HfZr3S6Se2 (Cm)

The starting structure is that of ZrS2 (P-3m1), with 1/4 of the S replaced by Se and 1/4 of the Zr replaced by Hf in one ordered arrangement.

Method
The geometry is from r2SCAN+D3(BJ) (our DFT code, 500 eV cutoff) under symmetry constraints. Values from rVV10 (our DFT code) and the machine-learned potential MACE-MPA-0+D3(BJ) follow a separate relaxation.

Computing times, on virtual CPUs of a shared AMD EPYC server
Method | k-points | One run
r2SCAN+D3(BJ) (our DFT code) | 7×4×7 | 3.9 min on 1 CPU
r2SCAN+D3(BJ) (VASP) | 7×4×7 | not given
rVV10 (our DFT code) | 7×4×7 | 86 s on 2 CPUs
r2SCAN+rVV10 (our DFT code) | 7×4×7 | 2.2 min on 1 CPU
mBEEF (VASP) | 7×4×7 | not given
r2SCAN0 (our DFT code) | 4×3×4 | 95 s on 4 CPUs
HSE06+D3(BJ) (our DFT code) | 3×2×3 | 2.4 min on 1 CPU
HSE06+D3(BJ) (VASP) | 3×2×3 | not given
MACE-MPA-0+D3(BJ) | n/a | under 1 s on 1 CPU
One run is the wall time to compute the 12-atom cell from scratch, at fixed geometry with those k-points, plus any analysis of its bands, orbitals and charges, which differs between methods. Semilocal runs correct the energies, forces and stresses of HSE06+D3(BJ) (our DFT code) and HSE06+D3(BJ) (VASP) for a coarse k-mesh, and a single run's time leaves them out.

The formation energy's elemental references include the S8 molecule.

Properties
Formation energy (eV/atom): r2SCAN+D3(BJ) gives −1.804, rVV10 gives −1.600, MACE-MPA-0+D3(BJ) gives −1.576
Bulk modulus (GPa): rVV10 gives 38, MACE-MPA-0+D3(BJ) gives 40
Shear modulus (GPa): rVV10 gives 24, MACE-MPA-0+D3(BJ) gives 25

The tight-binding model GFN1-xTB has no result, as it relaxes the crystal to another structure.

Stability
At 0 K, rVV10 finds no imaginary vibration at the zone centre.

Structure
The crystal is monoclinic (Cm). Its primitive cell in extended XYZ format, in Å:
12
Lattice="0 -3.689 0 1.6388 0 -6.1705 10.709 -1.8445 6.1244" pbc="T T T"
S 7.687 -3.689 -0.168
S 9.608 -3.689 4.755
S 10.426 -1.845 1.623
S 2.744 -1.845 -4.788
S 1.914 -3.689 -1.68
S 5.481 -3.689 -2.964
Se 7.057 -1.845 2.958
Se 4.474 -1.845 0.08
Zr 11.523 -3.689 3.036
Zr 5.765 -3.689 1.52
Zr 6.584 -1.845 -1.566
Hf 1.643 -3.689 -6.167

Hf has 6 S at 2.55 Å.